Relaxed structures: CuGaOSe

Hydrostatic pressure was applied to CuGaOSe. The atoms and the lattice relaxed at each pressure.

CuGaOSe (R3m), unstable to distortion according to a learned potential, relaxed in WC (SIESTA):
{"group": "R3m", "cell": {"a": 3.544, "c": 18.06}, "sites": [["Cu", "3a", 0, 0, 0.984], ["Ga", "3a", 0, 0, 0.5161], ["O", "3a", 0, 0, 0.8706], ["Se", "3a", 0, 0, 0.3792]]}

CuGaOSe (R3m), at 1.5 GPa, relaxed in PBEsol (VASP):
{"group": "R3m", "cell": {"a": 3.52, "c": 17.72}, "sites": [["Cu", "3a", 0, 0, 0.0141], ["Ga", "3a", 0, 0, 0.4844], ["O", "3a", 0, 0, 0.1299], ["Se", "3a", 0, 0, 0.6216]]}

CuGaOSe (R3m), at 1.5 GPa, relaxed in WC (SIESTA):
{"group": "R3m", "cell": {"a": 3.526, "c": 17.95}, "sites": [["Cu", "3a", 0, 0, 0.0163], ["Ga", "3a", 0, 0, 0.4834], ["O", "3a", 0, 0, 0.1298], ["Se", "3a", 0, 0, 0.6205]]}

CuGaOSe (R3m), at 3 GPa, relaxed in PBEsol (VASP):
{"group": "R3m", "cell": {"a": 3.503, "c": 17.619}, "sites": [["Cu", "3a", 0, 0, 0.0143], ["Ga", "3a", 0, 0, 0.484], ["O", "3a", 0, 0, 0.1303], ["Se", "3a", 0, 0, 0.6213]]}

CuGaOSe (R3m), at 3 GPa, relaxed in WC (SIESTA):
{"group": "R3m", "cell": {"a": 3.508, "c": 17.866}, "sites": [["Cu", "3a", 0, 0, 0.9835], ["Ga", "3a", 0, 0, 0.5168], ["O", "3a", 0, 0, 0.8699], ["Se", "3a", 0, 0, 0.3798]]}

CuGaOSe (R3m), at 6 GPa, relaxed in PBEsol (VASP):
{"group": "R3m", "cell": {"a": 3.473, "c": 17.426}, "sites": [["Cu", "3a", 0, 0, 0.9852], ["Ga", "3a", 0, 0, 0.5168], ["O", "3a", 0, 0, 0.8689], ["Se", "3a", 0, 0, 0.3791]]}

CuGaOSe (R3m), at 6 GPa, relaxed in WC (SIESTA):
{"group": "R3m", "cell": {"a": 3.48, "c": 17.648}, "sites": [["Cu", "3a", 0, 0, 0.0169], ["Ga", "3a", 0, 0, 0.4823], ["O", "3a", 0, 0, 0.1311], ["Se", "3a", 0, 0, 0.6197]]}
